Relaxed structures: GdNiAl4Ge2

In GdNiAl4Ge2, one Ge atom in 8 was replaced by Si or Sn. All runs used one cell of 32 atoms, in which the atoms and the lattice relaxed.

GdNiAl4Ge2 (R-3m), spin-polarized, relaxed in r2SCAN:
{"group": "R-3m", "cell": {"a": 4.079, "c": 30.993}, "sites": [["Al", "6c", 0, 0, 0.1889], ["Al", "6c", 0, 0, 0.4232], ["Gd", "3a", 0, 0, 0], ["Ge", "6c", 0, 0, 0.2758], ["Ni", "3b", 0, 0, 0.5]]}

Si substituting for Ge in GdNiAl4Ge2 (R-3m), 1 in 8, spin-polarized, relaxed in PBEsol:
{"group": "R3m", "cell": {"a": 8.127, "c": 30.682}, "sites": [["Al", "3a", 0, 0, 0.1896], ["Al", "3a", 0, 0, 0.4224], ["Al", "3a", 0, 0, 0.5776], ["Al", "3a", 0, 0, 0.8108], ["Al", "9b", 0.0002, 0.5001, 0.8109], ["Al", "9b", 0.0003, 0.5001, 0.4224], ["Al", "9b", 0.1668, 0.3335, 0.5225], ["Al", "9b", 0.1679, 0.3357, 0.9112], ["Gd", "3a", 0, 0, 0], ["Gd", "9b", 0.0016, 0.5008, 0.9997], ["Ge", "3a", 0, 0, 0.7227], ["Ge", "9b", 0, 0.5, 0.723], ["Ge", "9b", 0.0001, 0.5, 0.277], ["Ni", "3a", 0, 0, 0.5], ["Ni", "9b", 0.1667, 0.3334, 0.8334], ["Si", "3a", 0, 0, 0.2763]]}

Si substituting for Ge in GdNiAl4Ge2 (R-3m), 1 in 8, spin-polarized, relaxed in r2SCAN:
{"group": "R3m", "cell": {"a": 8.151, "c": 30.962}, "sites": [["Al", "3a", 0, 0, 0.1889], ["Al", "3a", 0, 0, 0.4231], ["Al", "3a", 0, 0, 0.5768], ["Al", "3a", 0, 0, 0.8107], ["Al", "9b", 0.0002, 0.5001, 0.8111], ["Al", "9b", 0.0021, 0.501, 0.4229], ["Al", "9b", 0.1667, 0.3335, 0.9102], ["Al", "9b", 0.1668, 0.3335, 0.5222], ["Gd", "3a", 0, 0, 0.9999], ["Gd", "9b", 0.1673, 0.3346, 0.3336], ["Ge", "3a", 0, 0, 0.276], ["Ge", "9b", 0, 0.5, 0.2759], ["Ge", "9b", 0.1667, 0.3334, 0.0575], ["Ni", "3a", 0, 0, 0.5], ["Ni", "9b", 0, 0.5, 0.5], ["Si", "3a", 0, 0, 0.7249]]}

Sn substituting for Ge in GdNiAl4Ge2 (R-3m), 1 in 8, spin-polarized, relaxed in PBEsol:
{"group": "R3m", "cell": {"a": 8.173, "c": 30.929}, "sites": [["Al", "3a", 0, 0, 0.1885], ["Al", "3a", 0, 0, 0.4229], ["Al", "3a", 0, 0, 0.5775], ["Al", "3a", 0, 0, 0.8128], ["Al", "9b", 0.0006, 0.5003, 0.1892], ["Al", "9b", 0.0021, 0.5011, 0.5773], ["Al", "9b", 0.1674, 0.3348, 0.1448], ["Al", "9b", 0.1735, 0.347, 0.7572], ["Gd", "3a", 0, 0, 0.0003], ["Gd", "9b", 0.009, 0.5045, 0.9981], ["Ge", "3a", 0, 0, 0.2752], ["Ge", "9b", 0.0002, 0.5001, 0.2769], ["Ge", "9b", 0.1672, 0.3344, 0.0562], ["Ni", "3a", 0, 0, 0.5002], ["Ni", "9b", 0.1671, 0.3342, 0.8338], ["Sn", "3a", 0, 0, 0.7225]]}

Sn substituting for Ge in GdNiAl4Ge2 (R-3m), 1 in 8, spin-polarized, relaxed in r2SCAN:
{"group": "R3m", "cell": {"a": 8.198, "c": 31.199}, "sites": [["Al", "3a", 0, 0, 0.1884], ["Al", "3a", 0, 0, 0.4236], ["Al", "3a", 0, 0, 0.5767], ["Al", "3a", 0, 0, 0.8131], ["Al", "9b", 0.0008, 0.5004, 0.1889], ["Al", "9b", 0.0017, 0.5008, 0.5765], ["Al", "9b", 0.1673, 0.3346, 0.145], ["Al", "9b", 0.1733, 0.3467, 0.7578], ["Gd", "3a", 0, 0, 0.0002], ["Gd", "9b", 0.0081, 0.504, 0.9982], ["Ge", "3a", 0, 0, 0.2744], ["Ge", "9b", 0, 0.5, 0.2757], ["Ge", "9b", 0.1671, 0.3342, 0.0574], ["Ni", "3a", 0, 0, 0.5002], ["Ni", "9b", 0.1672, 0.3344, 0.8338], ["Sn", "3a", 0, 0, 0.7236]]}
